Relaxed structures from a DFT study of Ga on Nb's site in LiNbO3 (R3c)

They can include metastable forms and reference structures, such as a clean host or a free molecule. Learned potentials proposed many of the starting structures, and made any amorphous part.

A periodic cell (GaLi16Nb15O48, charge +2), relaxed in HSE06:
80
Lattice="-5.1376 -8.8986 0 -10.2753 0 0 -5.1376 -2.9662 -9.2559" pbc="T T T"
Li -10.28 -2.993 -9.255
Li -17.963 -7.415 -9.25
Nb -12.891 -10.362 -8.569
Nb -10.246 -5.941 -8.569
Nb -17.991 -10.377 -8.535
Nb -15.369 -5.914 -8.541
O -6.89 -2.935 -7.784
O -14.521 -10.594 -7.671
O -17.336 -8.844 -7.654
O -14.372 -7.245 -7.655
O -9.217 -7.202 -7.65
O -11.88 -6.234 -7.675
O -9.711 -4.405 -7.653
O -9.357 -10.538 -7.642
O -12.172 -8.956 -7.595
O -6.719 -6.11 -7.647
O -14.682 -4.421 -7.63
O -11.895 -2.793 -7.627
Li -12.742 -4.552 -7.099
Li -7.854 -4.505 -7.058
Li -15.402 -8.893 -6.971
Li -10.193 -8.805 -7.023
Ga -5.307 -2.953 -6.922
Nb -12.837 -7.432 -6.243
Nb -7.633 -7.418 -6.244
Nb -10.297 -2.928 -6.232
O -11.177 -7.729 -5.36
O -8.219 -5.814 -5.384
O -11.399 -4.23 -5.362
O -16.052 -10.321 -5.344
O -13.82 -8.737 -5.349
O -8.685 -8.679 -5.34
O -16.299 -7.608 -5.341
O -13.415 -5.867 -5.347
O -8.681 -3.207 -5.339
O -5.645 -1.796 -5.266
O -5.858 -4.03 -5.236
Li -10.195 -5.957 -4.782
Li -15.344 -5.915 -4.597
O -5.109 -2.984 -4.634
Li -7.706 -1.542 -4.595
Li -7.594 -10.181 -4.482
Nb -15.359 -8.886 -3.916
Nb -10.212 -8.822 -3.88
Nb -7.783 -4.465 -3.878
Nb -12.721 -4.609 -3.831
O -11.848 -9.144 -3.051
O -6.687 -5.725 -3.056
O -4.145 -4.732 -3.054
O -12.258 -2.96 -3.108
O -4.064 -1.277 -3.062
O -6.716 -9.122 -3.02
O -14.751 -7.39 -3.002
O -9.58 -7.355 -2.996
O -11.801 -5.882 -2.956
O -9.392 -4.673 -3.014
O -7.137 -2.929 -3.023
O -9.255 -1.295 -3.012
Li -5.121 -2.984 -2.481
Li -12.841 -7.503 -2.263
Li -7.625 -7.425 -2.337
Li -10.291 -2.925 -2.322
Nb -5.12 -5.917 -1.597
Nb -7.667 -1.503 -1.6
Nb -2.587 -1.485 -1.597
Nb -10.253 -5.943 -1.518
O -8.367 -8.862 -0.765
O -13.442 -8.839 -0.75
O -6.15 -7.239 -0.755
O -11.187 -1.734 -0.764
Li -15.408 -8.905 -0.652
O -11.242 -7.258 -0.665
O -13.771 -6.144 -0.697
O -8.595 -6.115 -0.683
O -10.897 -4.427 -0.682
O -5.759 -4.404 -0.728
O -8.686 -2.789 -0.702
O -3.551 -2.811 -0.715
O -6.05 -1.699 -0.712
Li -7.668 -4.402 -0.026

A periodic cell (GaLi16Nb15O48, charge +1, net moment 1 μB), relaxed in HSE06:
80
Lattice="-5.1376 -8.8986 0 -10.2753 0 0 -5.1376 -2.9662 -9.2559" pbc="T T T"
Li -17.983 -7.443 -9.254
Nb -18.045 -10.394 -8.554
Nb -15.402 -6.006 -8.569
Nb -10.245 -5.931 -8.552
Nb -12.868 -10.374 -8.523
O -9.403 -10.686 -7.734
O -14.514 -10.582 -7.653
O -14.389 -7.293 -7.664
O -9.256 -7.252 -7.674
O -11.891 -6.231 -7.673
O -6.741 -6.167 -7.66
O -14.647 -4.516 -7.68
O -6.814 -2.886 -7.71
O -11.873 -2.802 -7.69
O -17.398 -8.88 -7.649
O -12.165 -8.935 -7.575
O -9.696 -4.422 -7.625
Li -10.209 -8.894 -7.101
Li -12.739 -4.548 -7.114
Li -15.444 -8.893 -6.955
Li -7.794 -4.505 -6.931
Ga -5.33 -3.289 -6.708
Nb -12.834 -7.428 -6.217
Nb -7.706 -7.425 -6.232
Nb -10.336 -2.902 -6.244
O -13.456 -5.861 -5.358
O -8.387 -5.915 -5.382
O -6.254 -4.32 -5.408
O -11.485 -4.178 -5.38
O -16.091 -10.299 -5.349
O -13.85 -8.726 -5.338
O -8.725 -8.712 -5.314
O -11.209 -7.712 -5.313
O -16.351 -7.618 -5.336
O -8.759 -3.179 -5.32
O -4.217 -2.496 -5.222
O -5.293 -1.744 -5.164
Li -5.148 -5.855 -4.706
Li -10.2 -5.85 -4.639
Li -7.648 -10.254 -4.492
Li -7.919 -1.508 -4.507
Nb -7.613 -4.455 -4.003
Nb -15.405 -8.855 -3.906
Nb -10.191 -8.798 -3.83
Nb -12.762 -4.567 -3.835
O -11.867 -9.162 -3.101
O -9.336 -4.714 -3.068
O -4.203 -4.644 -3.098
O -12.249 -2.942 -3.066
O -7.078 -2.912 -3.073
O -6.751 -9.11 -3.009
O -14.749 -7.367 -3.02
O -11.813 -5.844 -2.998
O -6.682 -5.763 -3.04
O -9.273 -1.299 -3.048
O -9.539 -7.343 -2.947
O -4.102 -1.244 -2.942
Li -10.237 -2.981 -2.415
Li -5.112 -2.954 -2.361
Li -12.814 -7.478 -2.261
Li -7.62 -7.406 -2.287
Nb -10.186 -5.899 -1.566
Nb -5.144 -5.916 -1.618
Nb -7.682 -1.521 -1.62
Nb -2.553 -1.475 -1.557
O -13.436 -8.852 -0.789
O -8.336 -8.846 -0.704
O -11.238 -7.201 -0.728
O -6.146 -7.217 -0.726
O -13.782 -6.141 -0.725
O -10.913 -4.386 -0.733
O -5.755 -4.392 -0.745
O -8.678 -2.82 -0.74
O -3.545 -2.8 -0.688
O -11.178 -1.694 -0.713
O -6.062 -1.703 -0.715
O -8.587 -6.103 -0.644
Li -15.376 -8.87 -0.233
Li -10.311 -8.872 -0.031
Li -7.646 -4.414 -0.011

A periodic cell (GaLi16Nb15O48), relaxed in HSE06:
80
Lattice="-5.1376 -8.8986 0 -10.2753 0 0 -5.1376 -2.9662 -9.2559" pbc="T T T"
Li -12.834 -7.379 -9.243
Li -15.433 -3.075 -9.239
Nb -17.733 -10.335 -8.659
Nb -15.441 -5.941 -8.551
Nb -12.832 -10.354 -8.508
Nb -10.264 -5.948 -8.52
O -17.272 -8.846 -7.659
O -14.41 -7.241 -7.651
O -6.83 -6.18 -7.7
O -11.926 -6.132 -7.675
O -14.905 -4.434 -7.708
O -11.734 -2.805 -7.716
O -14.448 -10.587 -7.635
O -12.209 -8.841 -7.622
O -9.298 -7.277 -7.647
O -9.623 -4.438 -7.631
O -6.711 -2.788 -7.638
O -9.063 -10.682 -7.351
Li -7.711 -4.498 -6.952
Li -12.991 -4.306 -7.047
Li -15.368 -8.876 -6.91
Li -10.276 -8.939 -6.826
Ga -5.445 -2.955 -6.26
Nb -7.706 -7.409 -6.224
Nb -12.856 -7.349 -6.235
Nb -10.289 -2.974 -6.208
O -13.864 -2.577 -6.152
O -16.028 -10.325 -5.358
O -8.34 -5.893 -5.351
O -13.507 -5.749 -5.382
O -11.005 -10.247 -5.307
O -8.731 -8.677 -5.332
O -13.86 -8.648 -5.335
O -16.355 -7.612 -5.322
O -11.258 -7.554 -5.32
O -6.174 -4.32 -5.267
O -11.355 -4.237 -5.316
O -8.669 -3.178 -5.318
Li -7.726 -10.327 -4.747
Li -5.136 -5.892 -4.666
Li -12.875 -10.352 -4.641
Li -10.161 -5.998 -4.638
Nb -10.357 -8.998 -3.96
Nb -7.595 -4.443 -3.953
Nb -15.42 -8.891 -3.904
Nb -12.786 -4.601 -3.838
O -6.79 -9.12 -3.052
O -9.369 -4.706 -3.067
O -12.287 -2.944 -3.136
O -11.952 -9.116 -2.978
O -14.773 -7.376 -3.005
O -9.678 -7.387 -3.043
O -6.716 -5.784 -2.971
O -4.203 -4.669 -3.045
O -7.096 -2.943 -2.987
O -9.288 -1.298 -3.023
O -4.163 -1.339 -3.041
O -11.896 -5.869 -2.939
Li -7.743 -7.475 -2.391
Li -12.871 -7.505 -2.32
Li -10.287 -2.974 -2.349
Li -5.139 -2.997 -2.3
Nb -10.12 -5.903 -1.688
Nb -5.154 -5.966 -1.571
Nb -7.714 -1.487 -1.566
Nb -2.602 -1.493 -1.629
O -10.904 -4.473 -0.768
O -11.233 -1.762 -0.788
O -13.477 -8.87 -0.662
O -8.315 -8.871 -0.718
O -11.189 -7.284 -0.71
O -6.089 -7.276 -0.658
O -8.565 -6.149 -0.707
O -5.76 -4.434 -0.709
O -8.725 -2.808 -0.715
O -3.591 -2.804 -0.726
O -6.075 -1.716 -0.702
O -13.787 -6.195 -0.632
Li -12.821 -4.435 -0.005
Li -5.084 -0.053 -0.012

A periodic cell (GaLi16Nb15O48, charge -1, net moment 1 μB), relaxed in HSE06:
80
Lattice="-5.1376 -8.8986 0 -10.2753 0 0 -5.1376 -2.9662 -9.2559" pbc="T T T"
Li -5.143 -2.955 -9.196
Nb -18.009 -10.382 -8.535
Nb -12.836 -10.412 -8.538
Nb -15.411 -5.934 -8.536
Nb -10.277 -5.91 -8.534
O -14.487 -10.601 -7.667
O -17.354 -8.856 -7.66
O -12.196 -8.875 -7.669
O -14.411 -7.265 -7.663
O -9.271 -7.236 -7.671
O -6.767 -6.158 -7.655
O -14.763 -4.433 -7.661
O -9.626 -4.414 -7.653
O -11.832 -2.788 -7.683
O -6.697 -2.794 -7.668
O -9.334 -10.606 -7.628
O -11.901 -6.153 -7.645
Li -15.431 -8.919 -6.968
Li -10.239 -8.891 -7.035
Li -12.858 -4.404 -6.92
Li -7.636 -4.43 -6.905
Ga -5.103 -3.089 -6.362
Nb -12.867 -7.444 -6.242
Nb -7.723 -7.42 -6.227
Nb -10.278 -2.955 -6.229
O -16.074 -10.339 -5.35
O -13.867 -8.751 -5.357
O -8.735 -8.751 -5.365
O -11.21 -7.741 -5.369
O -8.363 -5.917 -5.35
O -11.272 -4.279 -5.374
O -10.991 -10.439 -5.287
O -16.364 -7.629 -5.337
O -13.47 -5.959 -5.329
O -6.2 -4.296 -5.336
O -13.763 -3.257 -5.331
O -8.667 -3.154 -5.325
Li -5.153 -5.89 -4.667
Li -12.907 -1.533 -4.728
Li -10.282 -5.873 -4.584
Li -7.769 -1.491 -4.626
Nb -12.901 -4.366 -3.975
Nb -7.6 -4.423 -3.973
Nb -15.432 -8.888 -3.909
Nb -10.261 -8.859 -3.889
O -11.808 -5.723 -3.077
O -9.302 -4.673 -3.052
O -11.906 -9.09 -3.019
O -6.787 -9.095 -3.026
O -14.775 -7.388 -3.027
O -9.604 -7.37 -3.033
O -6.689 -5.765 -3.016
O -4.2 -4.679 -3.011
O -12.206 -2.9 -3.025
O -7.061 -2.898 -3.021
O -9.286 -1.305 -3.029
O -4.166 -1.325 -3.049
Li -10.248 -2.998 -2.37
Li -7.711 -7.375 -2.291
Li -12.808 -7.343 -2.341
Li -5.136 -2.97 -2.31
Nb -10.286 -5.873 -1.644
Nb -5.149 -5.925 -1.6
Nb -7.71 -1.47 -1.598
Nb -2.56 -1.484 -1.604
O -11.293 -7.2 -0.755
O -13.488 -8.856 -0.711
O -8.355 -8.858 -0.732
O -6.145 -7.246 -0.721
O -13.794 -6.141 -0.701
O -8.658 -6.147 -0.725
O -10.917 -4.363 -0.731
O -5.777 -4.403 -0.72
O -8.706 -2.787 -0.717
O -3.578 -2.787 -0.728
O -11.224 -1.679 -0.696
O -6.081 -1.684 -0.701
Li -10.297 -8.84 -0.023
Li -7.714 -4.477 -0.04
Li -12.838 -4.448 -0.019

A periodic cell (GaLi16Nb15O48, charge -2), relaxed in HSE06:
80
Lattice="-5.1376 -8.8986 0 -10.2753 0 0 -5.1376 -2.9662 -9.2559" pbc="T T T"
Li -5.149 -2.973 -9.137
Nb -18 -10.378 -8.541
Nb -12.838 -10.388 -8.54
Nb -15.408 -5.921 -8.54
Nb -10.275 -5.929 -8.522
O -14.489 -10.596 -7.67
O -17.341 -8.854 -7.668
O -12.22 -8.847 -7.679
O -14.416 -7.252 -7.664
O -9.3 -7.257 -7.65
O -6.785 -6.164 -7.687
O -11.916 -6.127 -7.656
O -9.619 -4.423 -7.65
O -11.826 -2.789 -7.681
O -9.309 -10.608 -7.638
O -14.814 -4.427 -7.647
O -6.705 -2.754 -7.644
Li -15.413 -8.903 -6.979
Li -10.301 -8.995 -6.908
Li -12.922 -4.359 -6.917
Li -7.604 -4.427 -6.92
Ga -5.143 -2.967 -6.251
Nb -12.849 -7.407 -6.228
Nb -7.714 -7.416 -6.229
Nb -10.276 -2.969 -6.228
O -16.062 -10.34 -5.353
O -13.849 -8.74 -5.355
O -11.225 -7.615 -5.356
O -8.351 -5.907 -5.366
O -11.263 -4.278 -5.365
O -10.875 -10.287 -5.318
O -8.676 -8.732 -5.339
O -16.345 -7.619 -5.344
O -13.508 -5.926 -5.333
O -6.211 -4.276 -5.324
O -13.746 -3.24 -5.326
O -8.659 -3.143 -5.328
Li -12.792 -10.387 -4.709
Li -5.163 -5.874 -4.702
Li -12.888 -1.526 -4.725
Li -10.278 -5.933 -4.588
Nb -10.319 -8.992 -3.965
Nb -12.908 -4.366 -3.967
Nb -7.606 -4.431 -3.967
Nb -15.414 -8.896 -3.911
O -9.67 -7.396 -3.071
O -11.845 -5.721 -3.07
O -9.31 -4.685 -3.075
O -11.941 -9.114 -3.018
O -6.77 -9.097 -3.024
O -14.765 -7.392 -3.022
O -6.69 -5.779 -3.019
O -4.215 -4.663 -3.007
O -12.203 -2.906 -3.019
O -7.066 -2.922 -3
O -9.295 -1.316 -3.022
O -4.141 -1.32 -3.002
Li -12.801 -7.363 -2.352
Li -7.771 -7.397 -2.353
Li -10.257 -3.035 -2.347
Li -5.136 -2.97 -2.306
Nb -10.278 -5.936 -1.691
Nb -5.153 -5.939 -1.601
Nb -7.712 -1.468 -1.599
Nb -2.564 -1.483 -1.599
O -11.3 -7.224 -0.76
O -8.65 -6.174 -0.754
O -10.88 -4.402 -0.761
O -13.496 -8.867 -0.7
O -8.345 -8.872 -0.712
O -6.13 -7.254 -0.708
O -13.793 -6.141 -0.708
O -5.781 -4.414 -0.714
O -8.703 -2.788 -0.713
O -3.572 -2.798 -0.715
O -11.217 -1.681 -0.7
O -6.079 -1.689 -0.705
Li -10.298 -8.846 -0.032
Li -12.795 -4.456 -0.043
Li -7.737 -4.479 -0.046

A periodic cell (GaLi16Nb15O48, charge -4), relaxed in HSE06:
80
Lattice="-5.1376 -8.8986 0 -10.2753 0 0 -5.1376 -2.9662 -9.2559" pbc="T T T"
Li -10.275 -11.828 -9.146
Nb -12.803 -10.443 -8.615
Nb -10.241 -5.984 -8.614
Nb -17.988 -10.359 -8.537
Nb -15.404 -5.905 -8.541
O -14.49 -10.582 -7.652
O -17.312 -8.85 -7.656
O -14.436 -7.241 -7.665
O -6.782 -6.144 -7.682
O -11.847 -2.785 -7.68
O -9.309 -10.582 -7.646
O -12.277 -8.858 -7.612
O -9.268 -7.277 -7.65
O -11.916 -6.112 -7.639
O -14.789 -4.42 -7.645
O -9.67 -4.436 -7.58
O -6.678 -2.773 -7.632
Li -15.373 -8.912 -6.974
Li -10.33 -8.996 -6.936
Li -12.881 -4.393 -6.933
Li -7.625 -4.426 -6.926
Nb -12.773 -7.387 -6.314
Nb -10.203 -2.968 -6.312
Ga -5.149 -2.958 -6.253
Nb -7.721 -7.411 -6.226
O -11.185 -7.602 -5.353
O -8.358 -5.9 -5.361
O -16.052 -10.32 -5.343
O -10.885 -10.27 -5.318
O -8.657 -8.738 -5.326
O -13.852 -8.647 -5.284
O -16.353 -7.587 -5.345
O -13.498 -5.891 -5.337
O -6.197 -4.288 -5.315
O -11.268 -4.186 -5.29
O -13.769 -3.198 -5.32
O -8.618 -3.133 -5.326
Li -12.797 -10.347 -4.719
Li -15.404 -5.889 -4.705
Li -12.84 -1.538 -4.699
Li -10.278 -5.885 -4.595
Nb -12.889 -4.412 -4.067
Nb -10.315 -8.975 -3.966
Nb -15.379 -8.948 -4
Nb -7.598 -4.414 -3.961
O -9.651 -7.388 -3.064
O -11.827 -5.734 -3.058
O -9.311 -4.663 -3.076
O -11.94 -9.096 -3.017
O -6.775 -9.093 -3.01
O -14.826 -7.41 -2.951
O -6.715 -5.769 -3.013
O -4.217 -4.656 -2.989
O -12.262 -2.921 -2.962
O -7.037 -2.916 -2.993
O -9.268 -1.336 -3.021
O -4.162 -1.305 -2.997
Li -12.818 -7.364 -2.358
Li -10.285 -3.034 -2.377
Li -7.74 -7.413 -2.332
Li -5.094 -2.979 -2.308
Nb -10.284 -5.931 -1.692
Nb -5.077 -5.932 -1.685
Nb -2.487 -1.465 -1.687
Nb -7.718 -1.465 -1.597
O -11.282 -7.233 -0.752
O -8.659 -6.141 -0.755
O -10.889 -4.394 -0.758
O -13.502 -8.862 -0.697
O -8.339 -8.844 -0.698
O -13.747 -6.135 -0.706
O -5.772 -4.388 -0.693
O -8.682 -2.796 -0.703
O -11.173 -1.674 -0.7
O -6.086 -1.654 -0.706
O -6.136 -7.166 -0.628
O -3.578 -2.71 -0.648
Li -12.802 -4.417 -0.058
Li -10.25 -8.863 -0.043
Li -7.693 -4.502 -0.038

A periodic cell (GaLi16Nb15O48, charge -3, net moment 1 μB), relaxed in HSE06:
80
Lattice="-5.1376 -8.8986 0 -10.2753 0 0 -5.1376 -2.9662 -9.2559" pbc="T T T"
Li -5.147 -2.953 -9.143
Nb -12.826 -10.429 -8.583
Nb -10.26 -5.971 -8.579
Nb -17.996 -10.371 -8.539
Nb -15.409 -5.916 -8.542
O -14.494 -10.584 -7.653
O -17.33 -8.856 -7.664
O -9.287 -7.273 -7.65
O -14.428 -7.247 -7.667
O -6.786 -6.16 -7.686
O -11.838 -2.79 -7.683
O -9.312 -10.601 -7.643
O -12.262 -8.86 -7.639
O -11.92 -6.117 -7.638
O -14.806 -4.426 -7.647
O -9.656 -4.433 -7.612
O -6.695 -2.77 -7.637
Li -15.397 -8.905 -6.973
Li -10.324 -9.004 -6.924
Li -12.907 -4.373 -6.921
Li -7.621 -4.435 -6.924
Nb -12.805 -7.396 -6.282
Nb -10.238 -2.976 -6.275
Ga -5.151 -2.967 -6.253
Nb -7.724 -7.42 -6.229
O -11.207 -7.613 -5.356
O -8.357 -5.908 -5.365
O -16.062 -10.34 -5.341
O -10.884 -10.284 -5.321
O -13.859 -8.685 -5.313
O -8.671 -8.741 -5.334
O -16.355 -7.612 -5.347
O -13.509 -5.915 -5.324
O -6.208 -4.288 -5.322
O -11.27 -4.23 -5.324
O -13.763 -3.228 -5.327
O -8.641 -3.141 -5.328
Li -12.798 -10.366 -4.721
Li -5.157 -5.891 -4.705
Li -12.872 -1.54 -4.713
Li -10.28 -5.914 -4.591
Nb -10.321 -8.988 -3.966
Nb -15.396 -8.933 -3.966
Nb -12.909 -4.404 -4.02
Nb -7.605 -4.425 -3.963
O -9.665 -7.396 -3.071
O -11.841 -5.734 -3.066
O -9.314 -4.68 -3.077
O -11.945 -9.111 -3.02
O -6.776 -9.093 -3.011
O -14.808 -7.409 -2.979
O -6.705 -5.777 -3.018
O -4.222 -4.654 -2.988
O -12.244 -2.922 -2.986
O -7.054 -2.924 -2.996
O -9.285 -1.333 -3.023
O -4.154 -1.315 -3.002
Li -12.817 -7.371 -2.357
Li -10.277 -3.042 -2.364
Li -7.761 -7.405 -2.342
Li -5.12 -2.97 -2.299
Nb -10.285 -5.938 -1.69
Nb -2.519 -1.475 -1.656
Nb -5.112 -5.94 -1.649
Nb -7.721 -1.472 -1.6
O -11.295 -7.235 -0.758
O -8.661 -6.164 -0.757
O -10.889 -4.403 -0.761
O -13.502 -8.869 -0.7
O -8.346 -8.864 -0.696
O -6.139 -7.203 -0.657
O -13.771 -6.141 -0.708
O -5.782 -4.407 -0.693
O -8.698 -2.798 -0.71
O -3.583 -2.744 -0.675
O -11.197 -1.681 -0.702
O -6.089 -1.679 -0.708
Li -12.803 -4.436 -0.052
Li -10.281 -8.864 -0.033
Li -7.723 -4.497 -0.039

A periodic cell (GaLi16Nb15O48, net moment 2 μB), relaxed in HSE06:
80
Lattice="-5.1376 -8.8986 0 -10.2753 0 0 -5.1376 -2.9662 -9.2559" pbc="T T T"
Nb -18.005 -10.37 -8.54
Nb -12.843 -10.402 -8.54
Nb -15.394 -5.918 -8.54
Nb -10.272 -5.93 -8.53
O -14.497 -10.603 -7.662
O -9.353 -10.57 -7.686
O -12.209 -8.88 -7.665
O -17.344 -8.844 -7.659
O -14.404 -7.252 -7.655
O -6.757 -6.134 -7.665
O -14.756 -4.409 -7.686
O -11.865 -2.784 -7.662
O -6.718 -2.811 -7.69
O -9.269 -7.229 -7.644
O -11.902 -6.165 -7.65
O -9.656 -4.411 -7.644
Li -15.415 -8.902 -6.966
Li -10.26 -8.898 -6.979
Li -12.849 -4.466 -6.982
Li -7.709 -4.431 -6.976
Ga -5.14 -2.963 -6.489
Nb -12.865 -7.438 -6.234
Nb -7.68 -7.419 -6.234
Nb -10.288 -2.938 -6.233
O -11.213 -7.725 -5.365
O -8.263 -5.846 -5.369
O -11.36 -4.235 -5.372
O -10.9 -10.415 -5.323
O -16.068 -10.329 -5.349
O -13.851 -8.752 -5.349
O -8.69 -8.695 -5.331
O -16.33 -7.618 -5.341
O -13.46 -5.926 -5.332
O -6.09 -4.236 -5.329
O -8.68 -3.175 -5.327
O -13.834 -3.148 -5.326
Li -7.736 -10.368 -4.652
Li -7.695 -1.514 -4.652
Li -15.388 -5.905 -4.646
Li -10.271 -5.927 -4.617
Nb -15.411 -8.896 -3.901
Nb -10.269 -8.902 -3.904
Nb -12.843 -4.455 -3.899
Nb -7.709 -4.442 -3.901
O -11.906 -9.117 -3.024
O -6.772 -9.113 -3.029
O -14.775 -7.379 -3.026
O -9.637 -7.372 -3.044
O -11.837 -5.769 -3.042
O -6.708 -5.753 -3.023
O -9.352 -4.665 -3.047
O -4.204 -4.663 -3.03
O -12.212 -2.935 -3.022
O -7.072 -2.93 -3.02
O -9.281 -1.312 -3.023
O -4.139 -1.313 -3.021
Li -12.832 -7.41 -2.324
Li -7.718 -7.409 -2.329
Li -10.273 -2.982 -2.326
Li -5.135 -2.968 -2.311
Nb -10.277 -5.935 -1.592
Nb -5.146 -5.935 -1.595
Nb -7.707 -1.474 -1.595
Nb -2.566 -1.483 -1.593
O -13.476 -8.855 -0.718
O -8.352 -8.862 -0.725
O -11.28 -7.243 -0.727
O -6.144 -7.242 -0.721
O -13.778 -6.136 -0.722
O -8.64 -6.149 -0.726
O -10.904 -4.409 -0.728
O -5.768 -4.411 -0.716
O -8.703 -2.797 -0.723
O -3.574 -2.792 -0.716
O -11.213 -1.698 -0.713
O -6.078 -1.697 -0.707
Li -15.417 -8.898 -0.021
Li -10.29 -8.888 -0.016
Li -7.703 -4.463 -0.022
Li -12.828 -4.441 -0.021

A periodic cell (GaLi16Nb15O48, charge +4), relaxed in DD-RSH-CAM:
80
Lattice="-5.1376 -8.8986 0 -10.2753 0 0 -5.1376 -2.9662 -9.2559" pbc="T T T"
Li -12.761 -7.385 -9.243
Li -7.76 -7.394 -9.243
Li -10.28 -3.051 -9.241
Nb -15.38 -6.074 -8.554
Nb -17.9 -10.332 -8.523
Nb -12.948 -10.343 -8.532
Nb -10.26 -5.937 -8.537
Ga -5.161 -3.016 -7.894
O -14.582 -4.552 -7.716
O -6.908 -2.902 -7.734
O -14.518 -10.609 -7.613
O -9.311 -10.471 -7.635
O -12.191 -8.942 -7.601
O -17.333 -8.84 -7.612
O -14.367 -7.296 -7.625
O -9.193 -7.166 -7.609
O -11.858 -6.263 -7.62
O -6.69 -6.115 -7.605
O -9.745 -4.408 -7.611
O -11.886 -2.775 -7.601
Li -10.205 -8.795 -7.092
Li -12.743 -4.576 -7.091
Li -7.843 -4.466 -7.06
Li -15.398 -8.91 -6.918
Nb -12.818 -7.463 -6.206
Nb -7.655 -7.387 -6.207
Nb -10.324 -2.955 -6.2
O -5.428 -3.777 -5.52
O -16.061 -10.335 -5.315
O -13.829 -8.765 -5.326
O -8.692 -8.621 -5.289
O -11.173 -7.757 -5.318
O -16.303 -7.613 -5.322
O -13.376 -5.932 -5.297
O -8.211 -5.795 -5.332
O -11.414 -4.237 -5.328
O -8.708 -3.252 -5.299
O -5.639 -1.721 -5.296
Li -10.26 -5.957 -5.128
O -5.209 -2.783 -4.864
Li -15.229 -6.052 -4.455
Li -7.968 -1.572 -4.461
Li -7.606 -10.141 -4.415
Nb -15.39 -8.879 -3.994
Nb -10.195 -8.739 -3.787
Nb -12.703 -4.623 -3.772
Nb -7.913 -4.497 -3.776
O -4.163 -4.727 -3.094
O -7.136 -2.925 -3.121
O -4.051 -1.248 -3.08
O -11.813 -9.148 -2.999
O -6.669 -9.147 -2.964
O -14.818 -7.413 -2.976
O -6.708 -5.68 -3.027
O -12.269 -2.985 -3.038
O -9.263 -1.23 -2.978
O -9.558 -7.306 -2.905
O -11.817 -5.893 -2.878
O -9.458 -4.639 -2.895
Li -12.887 -7.526 -2.254
Li -7.59 -7.434 -2.275
Li -10.322 -2.862 -2.285
Li -5.097 -2.994 -2.22
Nb -5.114 -5.928 -1.564
Nb -7.694 -1.521 -1.571
Nb -2.585 -1.472 -1.559
Nb -10.267 -5.967 -1.48
Li -15.403 -8.919 -1.391
O -13.49 -8.893 -0.708
O -8.36 -8.851 -0.743
O -6.103 -7.264 -0.716
O -13.761 -6.157 -0.701
O -5.721 -4.416 -0.69
O -8.697 -2.839 -0.75
O -3.583 -2.777 -0.689
O -11.198 -1.678 -0.71
O -6.077 -1.748 -0.687
O -11.25 -7.281 -0.625
O -8.62 -6.129 -0.644
O -10.93 -4.441 -0.642

A periodic cell (GaLi16Nb15O48, charge +3, net moment 1 μB), relaxed in DD-RSH-CAM:
80
Lattice="-5.1376 -8.8986 0 -10.2753 0 0 -5.1376 -2.9662 -9.2559" pbc="T T T"
Li -7.732 -7.417 -9.246
Li -10.274 -3.029 -9.245
Nb -15.373 -6.013 -8.578
Nb -10.256 -5.942 -8.56
Nb -17.969 -10.376 -8.53
Nb -12.9 -10.378 -8.548
O -14.593 -4.518 -7.759
O -14.359 -7.279 -7.653
O -11.861 -6.261 -7.655
O -6.891 -2.929 -7.738
O -14.507 -10.621 -7.642
O -9.326 -10.53 -7.613
O -12.185 -8.96 -7.603
O -17.365 -8.852 -7.638
O -9.202 -7.173 -7.639
O -6.688 -6.116 -7.628
O -9.743 -4.413 -7.638
O -11.891 -2.783 -7.608
Ga -5.203 -3.057 -7.197
Li -10.195 -8.795 -7.087
Li -12.727 -4.585 -7.134
Li -7.871 -4.486 -7.076
Li -15.403 -8.912 -6.958
Nb -12.838 -7.46 -6.234
Nb -7.634 -7.401 -6.239
Nb -10.316 -2.931 -6.219
O -8.22 -5.8 -5.374
O -5.462 -3.833 -5.421
O -16.047 -10.329 -5.328
O -13.831 -8.741 -5.332
O -8.689 -8.619 -5.307
O -11.18 -7.744 -5.344
O -16.307 -7.62 -5.341
O -13.377 -5.912 -5.324
O -11.393 -4.238 -5.345
O -8.7 -3.237 -5.321
O -5.549 -1.705 -5.24
Li -10.241 -5.962 -5.111
O -5.269 -2.783 -4.624
Li -15.273 -5.947 -4.512
Li -7.913 -1.527 -4.468
Li -7.603 -10.12 -4.449
Nb -15.385 -8.864 -3.941
Nb -10.2 -8.753 -3.829
Nb -12.701 -4.63 -3.803
Nb -7.902 -4.486 -3.828
O -6.693 -5.672 -3.074
O -4.146 -4.722 -3.082
O -12.272 -2.978 -3.09
O -7.191 -2.923 -3.084
O -4.042 -1.229 -3.063
O -11.82 -9.166 -3.044
O -6.694 -9.128 -2.994
O -14.796 -7.381 -2.996
O -9.26 -1.235 -2.997
O -9.578 -7.32 -2.926
O -11.822 -5.888 -2.891
O -9.438 -4.661 -2.937
Li -7.608 -7.419 -2.283
Li -5.084 -2.992 -2.277
Li -10.32 -2.877 -2.3
Li -12.874 -7.524 -2.247
Nb -5.128 -5.916 -1.593
Nb -7.674 -1.524 -1.596
Nb -2.59 -1.491 -1.59
Nb -10.264 -5.977 -1.479
Li -15.398 -8.924 -1
O -13.426 -8.859 -0.756
O -6.157 -7.224 -0.768
O -8.688 -2.82 -0.752
O -11.203 -1.759 -0.782
O -8.339 -8.873 -0.739
O -13.798 -6.168 -0.687
O -10.912 -4.448 -0.655
O -5.742 -4.403 -0.723
O -3.582 -2.795 -0.717
O -6.06 -1.734 -0.714
O -11.249 -7.272 -0.622
O -8.62 -6.143 -0.649
Li -7.645 -4.429 -0.003
